LaAgLi (P-6m2)

LaAgLi was derived from LaAgCu (P-6m2; itself made from LaCu2 by substitution) by replacing Cu by Li.

PBE: plane-wave DFT (VASP), gave the structure
PET-OMat-S: machine-learned potential, relaxed for itself
r2SCAN: meta-GGA DFT (VASP), at the PBE geometry

Computing times, on virtual CPUs of a shared server
Method | k-points | One run
PBE (VASP) | 9×9×9 | 94 s on 1 CPU
r2SCAN (VASP) | 9×9×9 | 9.7 min on 2 CPUs
PET-OMat-S | n/a | under 1 s on 1 CPU
One run is the wall time to compute the 3-atom cell from scratch, at fixed geometry with those k-points, plus any analysis of its bands, orbitals and charges, which differs between methods.

A machine-learned potential finds that this structure, once disturbed, distorts and gains at least 8 meV per atom. The density of states is a broadened average over interpolated bands, and can be 20% or more from the value at the Fermi level itself. The Fermi velocity is from interpolated bands, which at times puts it 10 to 20% too low.

Property | Method and value
Formation energy (eV/atom) | PBE gives −0.154, PET-OMat-S gives −0.153
Volume per atom (Å³) | PBE gives 24.90, PET-OMat-S gives 24.83
Bulk modulus (GPa) | PET-OMat-S gives 37
Density of states at E_F (states/eV per atom) | PBE gives 0.98, r2SCAN gives 0.85
Shear modulus (GPa) | PET-OMat-S gives 10
Debye temperature from elasticity (K) | PET-OMat-S gives 152
Highest phonon at Γ (cm⁻¹) | PET-OMat-S gives 324
Mean Fermi velocity (10⁵ m/s) | PBE gives 3.2, r2SCAN gives 3.6

It has no band gap in PBE.

At 0 K, local-orbital vdW-DF in the program SIESTA finds no imaginary vibration at the zone centre, though PET-OMat-S finds it unstable, with imaginary vibration in a supercell of 48 atoms (down to 26i cm⁻¹).

Hexagonal, P-6m2 (No. 187), with a = 4.769 Å, c = 3.793 Å
Li 1b (0, 0, 1/2)
Ag 1d (1/3, 2/3, 1/2)
La 1e (2/3, 1/3, 0)